Relaxed structures: HfZrO4

One point defect at a time was put into HfZrO4: O vacancy (next to 1 Hf and 2 Zr); Hf vacancy. The perfect cell has 30 atoms. Its lattice was held, and the atoms relaxed.

A neutral O vacancy (next to 1 Hf and 2 Zr) in HfZrO4 (I-4m2), 30-atom cell, relaxed in PBEsol (Quantum ESPRESSO):
29
Lattice="1.9965 -5.9896 -5.2892 -1.9965 5.9896 -5.2892 5.9896 1.9965 -5.2892" pbc="T T T"
O 5.94 2.01 -13.741
Zr 5.989 0.002 -13.216
O 1.997 0 -11.064
O 5.996 0.038 -11.073
Hf 4.001 0.002 -10.576
Hf 3.993 3.993 -10.569
O 4.034 -2.001 -10.093
O 3.98 1.997 -10.066
O 4.006 5.989 -10.066
O 4.031 -3.99 -8.46
O 4.043 -0.013 -8.452
O 3.993 3.993 -8.43
Zr 4.007 -2.002 -7.946
Zr -0.013 2.002 -7.946
Zr 3.993 1.995 -7.927
O 2.007 -1.99 -7.408
O 1.986 1.99 -7.408
O 1.995 5.954 -7.406
O 4.027 -1.998 -5.813
O -0.034 1.998 -5.813
O 3.986 1.958 -5.784
Hf 2.006 -1.992 -5.304
Hf 1.987 1.992 -5.304
Hf 5.982 1.995 -5.287
O 1.956 -3.988 -4.804
O 1.997 0 -4.792
O 1.958 -1.999 -3.171
Zr 1.997 0 -2.638
O 0.001 0.035 -2.117
